Relaxed structures from a DFT study of Ta on Ga's site in Ga2O3 (R-3c)

They can include metastable forms and reference structures, such as a clean host or a free molecule. Learned potentials proposed many of the starting structures, and made any amorphous part.

A periodic cell (Ga31O48Ta, charge +2), relaxed in r2SCAN:
80
Lattice="-4.9855 -8.6352 0 -9.971 0 0 -4.9855 -2.8784 -8.9624" pbc="T T T"
Ga -14.954 -8.637 -8.664
Ga -10.006 -8.586 -8.721
Ga -7.502 -4.375 -8.721
Ga -12.397 -4.311 -8.721
O -9.223 -7.068 -7.855
O -11.477 -5.749 -7.856
O -9.206 -4.454 -7.855
O -13.959 -10.083 -7.844
O -9.043 -10.065 -7.844
O -16.703 -8.771 -7.845
O -11.715 -8.787 -7.835
O -14.2 -7.05 -7.846
O -6.469 -5.754 -7.837
O -14.159 -4.405 -7.845
O -6.701 -2.799 -7.846
O -11.722 -2.727 -7.833
Ga -12.449 -7.18 -7.026
Ga -7.497 -7.193 -7.025
Ga -9.959 -2.899 -7.023
Ta -4.984 -2.88 -6.992
Ga -17.349 -10.033 -6.393
Ga -12.543 -10.011 -6.393
Ga -14.969 -5.864 -6.393
Ga -9.969 -5.759 -6.427
O -15.659 -10.211 -5.593
O -10.759 -10.215 -5.588
O -13.243 -8.463 -5.594
O -8.252 -8.527 -5.618
O -15.963 -7.241 -5.593
O -10.957 -7.198 -5.611
O -13.225 -5.865 -5.618
O -8.227 -5.894 -5.611
O -10.724 -4.185 -5.611
O -5.715 -4.217 -5.591
O -8.43 -2.886 -5.618
O -13.432 -2.846 -5.591
Ga -9.971 -8.613 -4.761
Ga -12.441 -4.33 -4.759
Ga -7.495 -4.332 -4.759
Ga -14.955 -8.638 -4.736
Ga -12.462 -7.192 -4.181
Ga -7.481 -7.199 -4.18
Ga -9.964 -2.884 -4.18
Ga -4.983 -2.878 -4.047
O -11.477 -8.635 -3.37
O -6.497 -8.638 -3.355
O -14.198 -7.324 -3.354
O -9.208 -7.326 -3.362
O -11.708 -5.632 -3.361
O -6.724 -5.623 -3.369
O -8.99 -4.315 -3.362
O -3.999 -4.333 -3.365
O -11.705 -3.013 -3.368
O -6.733 -3.004 -3.364
O -9.212 -1.31 -3.354
O -4.216 -1.299 -3.364
Ga -9.968 -5.759 -2.546
Ga -4.996 -5.771 -2.547
Ga -7.481 -1.423 -2.545
Ga -2.473 -1.445 -2.546
Ga -9.951 -8.633 -1.95
Ga -12.465 -4.338 -1.95
Ga -7.49 -4.305 -1.95
Ga -14.954 -8.636 -1.945
O -8.215 -8.774 -1.112
O -13.215 -8.748 -1.106
O -10.696 -7.073 -1.123
O -5.758 -7.077 -1.107
O -13.456 -5.77 -1.111
O -8.469 -5.732 -1.122
O -10.74 -4.476 -1.123
O -5.748 -4.44 -1.143
O -3.251 -2.766 -1.141
O -8.236 -2.733 -1.112
O -10.934 -1.452 -1.106
O -5.95 -1.439 -1.142
Ga -12.416 -7.179 -0.337
Ga -7.513 -7.168 -0.337
Ga -9.977 -2.928 -0.339
Ga -4.983 -2.881 -0.306

A periodic cell (Ga31O48Ta), relaxed in r2SCAN:
80
Lattice="-4.9855 -8.6352 0 -9.971 0 0 -4.9855 -2.8784 -8.9624" pbc="T T T"
Ga -14.956 -8.634 -8.697
Ga -9.979 -8.659 -8.634
Ga -12.48 -4.296 -8.634
Ga -7.45 -4.311 -8.633
O -16.681 -8.743 -7.851
O -11.768 -8.698 -7.933
O -14.189 -7.084 -7.851
O -6.52 -5.842 -7.932
O -11.621 -2.725 -7.93
O -13.997 -10.071 -7.85
O -8.973 -10.078 -7.793
O -9.243 -7.076 -7.828
O -11.478 -5.726 -7.829
O -14.211 -4.457 -7.796
O -9.188 -4.462 -7.828
O -6.73 -2.73 -7.785
Ga -12.442 -7.168 -7.011
Ga -7.512 -7.192 -7.011
Ga -9.954 -2.909 -7.01
Ta -4.986 -2.878 -6.563
Ga -17.325 -10.007 -6.477
Ga -12.585 -10.001 -6.473
Ga -14.957 -5.899 -6.476
Ga -9.97 -5.757 -6.417
O -10.83 -9.881 -5.816
O -5.965 -4.441 -5.814
O -13.117 -2.949 -5.814
O -15.655 -10.194 -5.598
O -13.26 -8.463 -5.595
O -8.228 -8.529 -5.587
O -15.955 -7.252 -5.597
O -10.971 -7.156 -5.582
O -13.239 -5.882 -5.588
O -8.258 -5.925 -5.583
O -10.684 -4.193 -5.584
O -8.443 -2.862 -5.583
Ga -14.957 -8.636 -4.726
Ga -9.971 -8.585 -4.74
Ga -12.419 -4.342 -4.741
Ga -7.52 -4.343 -4.74
Ga -12.475 -7.197 -4.176
Ga -7.469 -7.206 -4.178
Ga -9.967 -2.865 -4.177
Ga -4.985 -2.877 -3.976
O -9.208 -7.318 -3.356
O -11.706 -5.631 -3.355
O -8.997 -4.315 -3.356
O -11.492 -8.634 -3.349
O -6.494 -8.634 -3.333
O -14.2 -7.326 -3.332
O -6.718 -5.635 -3.349
O -3.963 -4.354 -3.312
O -11.701 -2.997 -3.349
O -6.773 -3.025 -3.311
O -9.218 -1.304 -3.332
O -4.219 -1.253 -3.311
Ga -9.97 -5.756 -2.545
Ga -4.989 -5.767 -2.502
Ga -7.485 -1.431 -2.503
Ga -2.482 -1.437 -2.502
Ga -14.956 -8.635 -1.91
Ga -9.964 -8.632 -1.909
Ga -12.464 -4.324 -1.91
Ga -7.483 -4.316 -1.909
O -13.223 -8.77 -1.1
O -8.223 -8.759 -1.085
O -10.728 -7.054 -1.138
O -5.737 -7.071 -1.098
O -13.443 -5.769 -1.084
O -8.47 -5.765 -1.138
O -10.713 -4.455 -1.139
O -5.732 -4.443 -1.125
O -8.244 -2.746 -1.086
O -3.259 -2.747 -1.124
O -10.952 -1.433 -1.098
O -5.963 -1.448 -1.123
Ga -12.455 -7.205 -0.299
Ga -7.476 -7.185 -0.297
Ga -9.98 -2.881 -0.299
Ga -4.985 -2.879 -0.282

A periodic cell (Ga31O48Ta, charge +1, atomic moments summing to 0.8 μB), relaxed in r2SCAN:
80
Lattice="-4.9855 -8.6352 0 -9.971 0 0 -4.9855 -2.8784 -8.9624" pbc="T T T"
Ga -14.961 -8.632 -8.655
Ga -10.004 -8.585 -8.709
Ga -12.423 -4.325 -8.688
Ga -7.495 -4.347 -8.692
O -9.017 -10.042 -7.866
O -14.157 -4.487 -7.865
O -13.993 -10.072 -7.832
O -16.702 -8.769 -7.827
O -11.715 -8.771 -7.835
O -14.2 -7.073 -7.828
O -9.219 -7.067 -7.842
O -11.472 -5.762 -7.843
O -6.486 -5.758 -7.828
O -9.217 -4.455 -7.842
O -6.796 -2.767 -7.83
O -11.723 -2.731 -7.822
Ga -12.454 -7.186 -7.012
Ga -7.493 -7.191 -7.014
Ga -9.965 -2.901 -7.011
Ta -4.972 -2.84 -6.992
Ga -17.36 -10.045 -6.377
Ga -12.541 -10.035 -6.402
Ga -14.956 -5.833 -6.409
Ga -9.968 -5.762 -6.419
O -15.666 -10.208 -5.576
O -10.795 -10.187 -5.56
O -13.24 -8.477 -5.582
O -8.251 -8.524 -5.604
O -15.953 -7.221 -5.583
O -10.955 -7.196 -5.596
O -13.221 -5.88 -5.595
O -8.227 -5.893 -5.599
O -10.715 -4.193 -5.596
O -5.716 -4.204 -5.589
O -8.452 -2.89 -5.591
O -13.391 -2.857 -5.55
Ga -9.979 -8.619 -4.753
Ga -12.435 -4.333 -4.752
Ga -7.485 -4.326 -4.757
Ga -14.954 -8.632 -4.731
Ga -12.465 -7.193 -4.174
Ga -7.481 -7.197 -4.175
Ga -9.961 -2.882 -4.169
Ga -4.974 -2.873 -4.079
O -6.498 -8.634 -3.35
O -9.213 -7.322 -3.356
O -6.722 -5.623 -3.36
O -8.986 -4.319 -3.352
O -6.722 -3.007 -3.354
O -11.482 -8.628 -3.347
O -14.199 -7.323 -3.342
O -11.707 -5.629 -3.347
O -3.999 -4.325 -3.349
O -11.694 -3.01 -3.342
O -9.213 -1.305 -3.342
O -4.222 -1.299 -3.35
Ga -9.967 -5.755 -2.529
Ga -4.991 -5.764 -2.538
Ga -7.481 -1.429 -2.532
Ga -2.477 -1.441 -2.531
Ga -14.957 -8.634 -1.925
Ga -9.964 -8.63 -1.939
Ga -12.461 -4.324 -1.936
Ga -7.485 -4.314 -1.941
O -13.215 -8.752 -1.1
O -8.234 -8.767 -1.12
O -10.71 -7.065 -1.114
O -5.76 -7.069 -1.104
O -13.449 -5.76 -1.109
O -8.465 -5.745 -1.113
O -10.731 -4.459 -1.108
O -5.741 -4.438 -1.131
O -3.252 -2.756 -1.122
O -8.227 -2.748 -1.123
O -10.947 -1.442 -1.101
O -5.961 -1.436 -1.119
Ga -12.431 -7.181 -0.315
Ga -7.511 -7.186 -0.303
Ga -9.963 -2.898 -0.305
Ga -4.984 -2.874 -0.288

A periodic cell (Ga75O114Ta, charge +2), relaxed in r2SCAN:
190
Lattice="7.4783 10.0743 4.4812 12.4638 -1.4392 -4.4812 -4.9855 11.5135 -4.4812" pbc="T T T"
O 8.277 8.565 -7.847
O 5.772 10.141 -7.846
O 8.389 11.521 -7.846
Ta 7.48 10.074 -6.994
Ga 7.468 7.093 -6.398
Ga 4.902 11.577 -6.398
Ga 10.068 11.556 -6.398
O 9.206 4.466 -5.608
O 6.482 5.721 -5.587
O 11.474 5.776 -5.606
O 4.241 7.067 -5.607
O 9.204 7.095 -5.615
O 6.748 8.741 -5.591
O 1.759 8.766 -5.606
O 11.704 8.775 -5.607
O 4.036 10.071 -5.615
O 9 10.109 -5.59
O 1.758 11.384 -5.608
O 6.69 11.374 -5.59
O 11.749 11.389 -5.587
O 4.207 13.116 -5.587
O 9.198 13.059 -5.616
O 6.493 14.384 -5.607
O 11.473 14.375 -5.608
O 9.206 15.684 -5.606
Ga 7.48 4.296 -4.758
Ga 12.46 4.343 -4.785
Ga 0.025 8.628 -4.785
Ga 2.474 12.965 -4.758
Ga 12.484 12.965 -4.758
Ga 9.954 17.254 -4.785
Ga 4.966 8.623 -4.747
Ga 9.993 8.625 -4.747
Ga 7.479 12.978 -4.747
Ga 12.423 1.495 -4.241
Ga 4.978 5.747 -4.174
Ga 9.967 5.753 -4.186
Ga -2.424 10.084 -4.241
Ga 2.492 10.083 -4.185
Ga 12.478 10.073 -4.174
Ga 4.982 14.406 -4.174
Ga 9.979 14.391 -4.186
Ga 12.438 18.647 -4.241
Ga 7.48 10.076 -4.026
O 8.479 -0.013 -3.368
O 10.715 1.284 -3.35
O 8.234 3.001 -3.357
O 13.208 3.006 -3.368
O 5.967 4.317 -3.351
O 10.95 4.315 -3.369
O 3.245 5.631 -3.358
O 8.234 5.626 -3.363
O 13.215 5.625 -3.363
O 0.757 7.333 -3.363
O 5.743 7.328 -3.364
O 10.723 7.324 -3.36
O -1.507 8.649 -3.369
O 3.475 8.642 -3.36
O 8.464 8.623 -3.356
O 13.445 8.63 -3.358
O 5.73 9.95 -3.355
O 10.727 9.945 -3.364
O 0.755 9.95 -3.369
O 3.249 11.647 -3.363
O 13.223 11.645 -3.351
O -1.752 11.669 -3.351
O 8.245 11.655 -3.355
O 0.975 12.959 -3.357
O 5.968 12.953 -3.364
O 10.956 12.954 -3.363
O -1.757 14.254 -3.368
O 3.248 14.265 -3.351
O 8.241 14.26 -3.361
O 13.229 14.267 -3.357
O 5.748 15.965 -3.357
O 10.733 15.961 -3.369
O 15.716 15.985 -3.367
O 8.466 17.268 -3.363
O 13.475 17.273 -3.351
O 10.737 18.571 -3.368
Ga 4.987 2.882 -2.536
Ga 9.968 2.894 -2.534
Ga 14.941 2.888 -2.545
Ga -2.476 7.208 -2.544
Ga 2.49 7.2 -2.532
Ga 7.475 7.178 -2.519
Ga 12.464 7.192 -2.532
Ga 0.016 11.511 -2.534
Ga 4.973 11.529 -2.519
Ga 9.991 11.52 -2.519
Ga 14.955 11.513 -2.536
Ga 2.496 15.831 -2.535
Ga 7.485 15.834 -2.532
Ga 12.454 15.821 -2.534
Ga 9.973 20.131 -2.544
Ga 5.009 -0.002 -1.962
Ga 17.442 12.975 -1.962
Ga -0.013 17.253 -1.962
Ga 2.489 4.323 -1.948
Ga 7.479 4.316 -1.936
Ga 12.453 4.32 -1.949
Ga 0.008 8.645 -1.95
Ga 4.981 8.63 -1.926
Ga 9.98 8.634 -1.926
Ga 14.956 8.629 -1.948
Ga 2.492 12.956 -1.936
Ga 7.477 12.961 -1.926
Ga 12.468 12.954 -1.936
Ga 4.993 17.273 -1.948
Ga 9.976 17.261 -1.949
O 4.254 1.565 -1.126
O 1.5 2.873 -1.114
O 6.494 2.884 -1.114
O -0.764 4.203 -1.131
O 4.219 4.183 -1.114
O 9.217 4.195 -1.118
O 1.731 5.888 -1.123
O 6.72 5.886 -1.118
O 11.706 5.886 -1.121
O 16.686 5.872 -1.131
O 4.001 7.194 -1.118
O 8.989 7.199 -1.116
O 13.979 7.191 -1.122
O 1.738 8.509 -1.121
O 6.724 8.509 -1.122
O 11.714 8.504 -1.119
O 16.706 8.497 -1.114
O 4.233 10.206 -1.116
O 9.214 10.204 -1.122
O 14.212 10.198 -1.114
O 1.518 11.51 -1.118
O 6.501 11.513 -1.122
O 11.487 11.512 -1.118
O 16.462 11.537 -1.125
O 4.231 12.828 -1.117
O 9.216 12.821 -1.116
O 14.2 12.817 -1.115
O 1.744 14.524 -1.114
O 6.723 14.528 -1.119
O 11.703 14.52 -1.118
O 4.006 15.845 -1.114
O 8.994 15.83 -1.12
O 1.722 17.123 -1.126
O 6.728 17.146 -1.123
O 4.232 18.854 -1.115
O 6.515 20.15 -1.131
Ga 2.533 1.458 -0.341
Ga 4.98 5.754 -0.301
Ga 9.972 5.76 -0.292
Ga 2.496 10.074 -0.293
Ga 7.479 10.075 -0.292
Ga 12.472 10.072 -0.301
Ga 17.414 10.1 -0.341
Ga 4.986 14.401 -0.301
Ga 9.97 14.391 -0.292
Ga 2.49 18.667 -0.341
Ga 4.989 2.89 0.295
Ga 2.487 7.196 0.294
Ga 7.478 7.192 0.297
Ga 12.469 7.192 0.294
Ga 4.983 11.518 0.297
Ga 9.976 11.516 0.297
Ga 14.948 11.511 0.295
Ga 2.501 15.825 0.296
Ga 7.482 15.838 0.294
O 5.74 4.449 1.121
O 3.467 5.755 1.116
O 8.46 5.762 1.129
O 5.742 7.063 1.119
O 10.731 7.067 1.12
O 3.248 8.763 1.12
O 8.235 8.766 1.124
O 13.227 8.761 1.116
O 5.968 10.076 1.124
O 10.957 10.077 1.119
O 3.253 11.382 1.129
O 8.235 11.385 1.124
O 13.222 11.383 1.122
O 5.739 13.086 1.119
O 10.725 13.082 1.129
O 3.476 14.395 1.121
O 8.459 14.395 1.12
O 5.743 15.711 1.116
Ga 4.986 8.631 1.92
Ga 9.978 8.639 1.92
Ga 7.474 12.957 1.92
Ga 7.479 10.075 2.519
O 6.513 8.625 3.372
O 9.218 9.964 3.371
O 6.706 11.636 3.372

A periodic cell (Ga31O48Ta, charge +2), relaxed in HSE06:
80
Lattice="-4.9855 -8.6352 0 -9.971 0 0 -4.9855 -2.8784 -8.9624" pbc="T T T"
Ga -14.954 -8.636 -8.663
Ga -10.006 -8.588 -8.717
Ga -7.5 -4.375 -8.717
Ga -12.399 -4.311 -8.717
O -9.223 -7.069 -7.852
O -11.478 -5.748 -7.854
O -9.204 -4.453 -7.852
O -13.958 -10.081 -7.845
O -9.055 -10.076 -7.844
O -16.703 -8.773 -7.845
O -11.718 -8.784 -7.837
O -14.201 -7.049 -7.844
O -6.47 -5.759 -7.838
O -14.161 -4.389 -7.844
O -6.686 -2.804 -7.844
O -11.717 -2.726 -7.836
Ga -12.447 -7.178 -7.027
Ga -7.499 -7.194 -7.027
Ga -9.959 -2.9 -7.027
Ta -4.983 -2.881 -6.992
Ga -17.347 -10.035 -6.396
Ga -12.546 -10.009 -6.395
Ga -14.97 -5.867 -6.394
Ga -9.969 -5.758 -6.424
O -15.662 -10.209 -5.592
O -10.757 -10.217 -5.597
O -13.242 -8.467 -5.592
O -8.247 -8.53 -5.618
O -15.96 -7.239 -5.591
O -10.955 -7.198 -5.61
O -13.228 -5.867 -5.617
O -8.228 -5.895 -5.611
O -10.724 -4.185 -5.611
O -5.715 -4.213 -5.6
O -8.432 -2.882 -5.618
O -13.437 -2.847 -5.598
Ga -9.968 -8.614 -4.766
Ga -12.443 -4.331 -4.765
Ga -7.496 -4.33 -4.766
Ga -14.954 -8.637 -4.735
Ga -12.461 -7.194 -4.181
Ga -7.478 -7.199 -4.181
Ga -9.966 -2.881 -4.181
Ga -4.983 -2.878 -4.036
O -11.474 -8.637 -3.372
O -6.496 -8.637 -3.354
O -14.197 -7.323 -3.353
O -9.207 -7.327 -3.363
O -11.711 -5.63 -3.362
O -6.723 -5.622 -3.372
O -8.988 -4.313 -3.363
O -4.001 -4.33 -3.362
O -11.707 -3.013 -3.371
O -6.73 -3.005 -3.361
O -9.212 -1.309 -3.353
O -4.217 -1.302 -3.36
Ga -9.969 -5.758 -2.55
Ga -4.996 -5.772 -2.55
Ga -7.482 -1.423 -2.55
Ga -2.471 -1.444 -2.549
Ga -14.954 -8.636 -1.937
Ga -9.953 -8.634 -1.945
Ga -12.467 -4.335 -1.945
Ga -7.487 -4.307 -1.945
O -13.211 -8.75 -1.11
O -8.217 -8.773 -1.112
O -10.7 -7.071 -1.124
O -5.759 -7.075 -1.109
O -13.454 -5.769 -1.111
O -8.469 -5.736 -1.124
O -10.738 -4.473 -1.125
O -5.745 -4.441 -1.138
O -3.252 -2.762 -1.137
O -8.237 -2.737 -1.113
O -10.936 -1.453 -1.108
O -5.953 -1.441 -1.137
Ga -12.421 -7.182 -0.339
Ga -7.51 -7.171 -0.338
Ga -9.977 -2.924 -0.339
Ga -4.983 -2.881 -0.297

A periodic cell (Ga31O48Ta, charge +1, net moment 1 μB), relaxed in HSE06:
80
Lattice="-4.9855 -8.6352 0 -9.971 0 0 -4.9855 -2.8784 -8.9624" pbc="T T T"
Ga -14.955 -8.643 -8.67
Ga -9.975 -8.602 -8.692
Ga -7.505 -4.376 -8.725
Ga -12.425 -4.32 -8.698
O -8.957 -10.023 -7.885
O -9.211 -7.056 -7.852
O -11.468 -5.76 -7.856
O -6.482 -5.76 -7.85
O -14.138 -4.505 -7.851
O -9.206 -4.448 -7.854
O -6.73 -2.788 -7.883
O -13.959 -10.078 -7.842
O -16.678 -8.752 -7.843
O -11.705 -8.784 -7.833
O -14.189 -7.087 -7.845
O -11.705 -2.743 -7.84
Ga -12.444 -7.184 -7.026
Ga -7.483 -7.192 -7.025
Ga -9.962 -2.891 -7.029
Ta -5.029 -2.895 -7.006
Ga -17.388 -10.039 -6.435
Ga -12.53 -10.011 -6.389
Ga -14.943 -5.844 -6.423
Ga -9.965 -5.755 -6.431
O -15.686 -10.208 -5.602
O -10.765 -10.175 -5.567
O -13.24 -8.473 -5.588
O -8.238 -8.516 -5.608
O -15.948 -7.222 -5.595
O -10.952 -7.188 -5.609
O -13.209 -5.881 -5.605
O -8.229 -5.891 -5.61
O -5.722 -4.252 -5.586
O -10.724 -4.184 -5.612
O -13.448 -2.854 -5.607
O -8.434 -2.881 -5.618
Ga -14.963 -8.637 -4.751
Ga -9.968 -8.606 -4.77
Ga -12.452 -4.322 -4.774
Ga -7.487 -4.331 -4.768
Ga -12.465 -7.188 -4.18
Ga -7.478 -7.196 -4.187
Ga -9.968 -2.881 -4.189
Ga -4.991 -2.87 -4.087
O -11.484 -8.628 -3.358
O -6.496 -8.634 -3.359
O -14.201 -7.323 -3.354
O -9.211 -7.322 -3.364
O -11.707 -5.623 -3.365
O -6.724 -5.628 -3.361
O -8.99 -4.319 -3.374
O -4.003 -4.317 -3.372
O -11.708 -3.006 -3.375
O -6.729 -3.008 -3.364
O -9.216 -1.31 -3.366
O -4.223 -1.301 -3.363
Ga -2.482 -1.438 -2.555
Ga -9.971 -5.755 -2.544
Ga -4.986 -5.763 -2.543
Ga -7.486 -1.43 -2.543
Ga -12.456 -4.324 -1.953
Ga -14.956 -8.637 -1.939
Ga -9.97 -8.631 -1.945
Ga -7.482 -4.319 -1.95
O -13.218 -8.767 -1.119
O -8.23 -8.771 -1.127
O -10.721 -7.069 -1.12
O -5.751 -7.075 -1.111
O -13.446 -5.75 -1.139
O -8.465 -5.751 -1.128
O -10.726 -4.456 -1.131
O -5.743 -4.45 -1.13
O -8.229 -2.757 -1.138
O -3.259 -2.759 -1.142
O -10.942 -1.454 -1.12
O -5.959 -1.444 -1.133
Ga -12.458 -7.185 -0.317
Ga -7.501 -7.182 -0.328
Ga -9.956 -2.907 -0.316
Ga -4.991 -2.884 -0.3

A periodic cell (Ga31O48Ta), relaxed in HSE06:
80
Lattice="-4.9855 -8.6352 0 -9.971 0 0 -4.9855 -2.8784 -8.9624" pbc="T T T"
Ga -14.956 -8.635 -8.695
Ga -9.973 -8.664 -8.626
Ga -12.488 -4.3 -8.626
Ga -7.451 -4.304 -8.627
O -11.762 -8.698 -7.932
O -6.524 -5.836 -7.932
O -11.627 -2.73 -7.928
O -13.997 -10.072 -7.848
O -8.977 -10.084 -7.782
O -16.679 -8.744 -7.847
O -14.19 -7.085 -7.848
O -9.24 -7.076 -7.832
O -11.479 -5.728 -7.833
O -14.216 -4.45 -7.787
O -9.19 -4.46 -7.831
O -6.722 -2.731 -7.777
Ga -12.441 -7.168 -7.015
Ga -7.512 -7.19 -7.015
Ga -9.957 -2.911 -7.015
Ga -17.326 -10.004 -6.471
Ga -12.586 -10.004 -6.47
Ga -14.955 -5.899 -6.472
Ta -4.985 -2.878 -6.549
Ga -9.97 -5.757 -6.417
O -10.826 -9.888 -5.822
O -5.96 -4.433 -5.819
O -13.123 -2.949 -5.818
O -15.655 -10.195 -5.596
O -13.259 -8.464 -5.596
O -8.229 -8.526 -5.585
O -15.954 -7.25 -5.595
O -10.97 -7.157 -5.589
O -13.237 -5.883 -5.587
O -8.257 -5.923 -5.59
O -10.685 -4.194 -5.59
O -8.445 -2.865 -5.584
Ga -14.956 -8.635 -4.728
Ga -9.972 -8.581 -4.746
Ga -12.416 -4.344 -4.746
Ga -7.522 -4.346 -4.746
Ga -12.475 -7.196 -4.179
Ga -7.471 -7.205 -4.178
Ga -9.964 -2.867 -4.178
Ga -4.985 -2.877 -3.973
O -11.493 -8.634 -3.354
O -9.21 -7.316 -3.358
O -11.704 -5.632 -3.358
O -6.717 -5.634 -3.353
O -8.997 -4.318 -3.359
O -11.7 -2.996 -3.354
O -6.495 -8.634 -3.334
O -14.199 -7.324 -3.333
O -3.965 -4.352 -3.311
O -6.771 -3.022 -3.31
O -9.216 -1.306 -3.333
O -4.218 -1.256 -3.31
Ga -9.971 -5.756 -2.546
Ga -4.989 -5.767 -2.504
Ga -7.486 -1.43 -2.503
Ga -2.48 -1.436 -2.504
Ga -14.956 -8.635 -1.911
Ga -9.964 -8.634 -1.91
Ga -12.466 -4.324 -1.911
Ga -7.481 -4.312 -1.911
O -13.226 -8.772 -1.098
O -8.224 -8.754 -1.084
O -10.73 -7.058 -1.136
O -5.733 -7.073 -1.097
O -13.439 -5.77 -1.083
O -8.467 -5.763 -1.136
O -10.716 -4.453 -1.137
O -5.732 -4.444 -1.126
O -8.248 -2.748 -1.085
O -3.259 -2.747 -1.127
O -10.953 -1.429 -1.096
O -5.965 -1.448 -1.123
Ga -12.46 -7.207 -0.295
Ga -7.47 -7.186 -0.294
Ga -9.983 -2.877 -0.295
Ga -4.985 -2.879 -0.286

A periodic cell (Ga31O48Ta, charge +1, net moment 1 μB), relaxed in HSE06:
80
Lattice="-4.9855 -8.6352 0 -9.971 0 0 -4.9855 -2.8784 -8.9624" pbc="T T T"
Ga -14.961 -8.631 -8.654
Ga -10.003 -8.587 -8.707
Ga -12.431 -4.327 -8.681
Ga -7.494 -4.344 -8.684
O -9.02 -10.049 -7.867
O -14.163 -4.489 -7.871
O -13.997 -10.07 -7.831
O -16.701 -8.77 -7.827
O -11.714 -8.768 -7.835
O -14.199 -7.077 -7.828
O -9.219 -7.067 -7.841
O -11.473 -5.762 -7.841
O -6.491 -5.761 -7.827
O -9.219 -4.454 -7.84
O -6.796 -2.769 -7.836
O -11.722 -2.734 -7.822
Ga -12.454 -7.187 -7.013
Ga -7.492 -7.194 -7.016
Ga -9.967 -2.9 -7.013
Ta -4.974 -2.835 -6.987
Ga -17.362 -10.047 -6.378
Ga -12.538 -10.042 -6.409
Ga -14.954 -5.825 -6.417
Ga -9.968 -5.761 -6.418
O -15.671 -10.206 -5.575
O -10.791 -10.191 -5.565
O -13.236 -8.485 -5.583
O -8.247 -8.527 -5.603
O -15.948 -7.216 -5.585
O -10.953 -7.196 -5.595
O -13.222 -5.882 -5.594
O -8.228 -5.892 -5.599
O -10.719 -4.193 -5.596
O -5.715 -4.197 -5.589
O -13.396 -2.86 -5.551
O -8.455 -2.888 -5.59
Ga -9.976 -8.622 -4.757
Ga -12.439 -4.333 -4.757
Ga -7.485 -4.324 -4.761
Ga -14.952 -8.63 -4.735
Ga -12.464 -7.194 -4.175
Ga -7.48 -7.197 -4.177
Ga -9.961 -2.879 -4.168
Ga -4.973 -2.873 -4.07
O -6.496 -8.633 -3.352
O -9.212 -7.322 -3.358
O -6.721 -5.623 -3.362
O -8.986 -4.32 -3.352
O -6.72 -3.008 -3.353
O -11.481 -8.63 -3.348
O -14.197 -7.322 -3.343
O -11.707 -5.626 -3.35
O -3.998 -4.324 -3.347
O -11.695 -3.009 -3.343
O -9.212 -1.304 -3.342
O -4.223 -1.3 -3.347
Ga -9.967 -5.755 -2.528
Ga -4.989 -5.764 -2.54
Ga -7.481 -1.432 -2.532
Ga -2.477 -1.437 -2.532
Ga -14.955 -8.633 -1.923
Ga -9.967 -8.631 -1.936
Ga -12.459 -4.32 -1.931
Ga -7.483 -4.318 -1.938
O -13.215 -8.754 -1.102
O -8.238 -8.766 -1.122
O -10.717 -7.065 -1.114
O -5.758 -7.069 -1.106
O -13.446 -5.758 -1.111
O -8.462 -5.752 -1.113
O -10.727 -4.453 -1.106
O -5.739 -4.439 -1.128
O -8.227 -2.752 -1.126
O -3.252 -2.752 -1.118
O -10.949 -1.438 -1.103
O -5.963 -1.436 -1.114
Ga -12.437 -7.183 -0.313
Ga -7.507 -7.193 -0.299
Ga -9.961 -2.888 -0.3
Ga -4.984 -2.873 -0.286

A periodic cell (Ga31O48Ta, charge +2), relaxed in DD-RSH-CAM:
80
Lattice="-4.9855 -8.6352 0 -9.971 0 0 -4.9855 -2.8784 -8.9624" pbc="T T T"
Ga -14.954 -8.636 -8.669
Ga -10.007 -8.586 -8.72
Ga -7.501 -4.376 -8.72
Ga -12.398 -4.311 -8.721
O -9.223 -7.068 -7.852
O -11.477 -5.748 -7.854
O -9.205 -4.453 -7.852
O -13.958 -10.081 -7.845
O -9.056 -10.077 -7.843
O -16.703 -8.773 -7.845
O -11.72 -8.783 -7.837
O -14.201 -7.049 -7.844
O -6.47 -5.761 -7.839
O -14.162 -4.388 -7.843
O -6.685 -2.804 -7.843
O -11.716 -2.725 -7.837
Ga -12.447 -7.177 -7.022
Ga -7.5 -7.194 -7.022
Ga -9.959 -2.901 -7.022
Ta -4.983 -2.881 -6.99
Ga -17.345 -10.033 -6.4
Ga -12.549 -10.008 -6.399
Ga -14.969 -5.869 -6.399
Ga -9.969 -5.758 -6.428
O -15.664 -10.209 -5.591
O -10.755 -10.218 -5.601
O -13.241 -8.469 -5.591
O -8.245 -8.529 -5.616
O -15.959 -7.238 -5.59
O -10.956 -7.197 -5.609
O -13.229 -5.87 -5.615
O -8.228 -5.895 -5.61
O -10.723 -4.186 -5.61
O -5.716 -4.211 -5.605
O -8.434 -2.88 -5.616
O -13.438 -2.849 -5.603
Ga -9.966 -8.613 -4.762
Ga -12.443 -4.333 -4.761
Ga -7.498 -4.329 -4.762
Ga -14.954 -8.637 -4.731
Ga -12.461 -7.195 -4.184
Ga -7.477 -7.198 -4.184
Ga -9.967 -2.88 -4.183
Ga -4.983 -2.878 -4.038
O -11.473 -8.638 -3.374
O -6.495 -8.637 -3.354
O -14.198 -7.324 -3.353
O -9.206 -7.328 -3.363
O -11.712 -5.629 -3.362
O -6.722 -5.62 -3.373
O -8.988 -4.312 -3.363
O -4.001 -4.328 -3.361
O -11.709 -3.013 -3.372
O -6.728 -3.006 -3.36
O -9.212 -1.308 -3.353
O -4.219 -1.303 -3.359
Ga -9.969 -5.758 -2.547
Ga -4.995 -5.771 -2.546
Ga -7.482 -1.424 -2.546
Ga -2.472 -1.444 -2.546
Ga -14.954 -8.637 -1.942
Ga -9.953 -8.634 -1.948
Ga -12.467 -4.335 -1.948
Ga -7.487 -4.308 -1.948
O -13.211 -8.752 -1.11
O -8.217 -8.774 -1.111
O -10.701 -7.07 -1.125
O -5.758 -7.074 -1.11
O -13.454 -5.769 -1.11
O -8.469 -5.737 -1.125
O -10.737 -4.473 -1.126
O -5.745 -4.442 -1.136
O -3.252 -2.762 -1.136
O -8.236 -2.737 -1.112
O -10.938 -1.453 -1.108
O -5.954 -1.441 -1.136
Ga -12.42 -7.183 -0.336
Ga -7.51 -7.17 -0.336
Ga -9.977 -2.925 -0.337
Ga -4.983 -2.881 -0.293
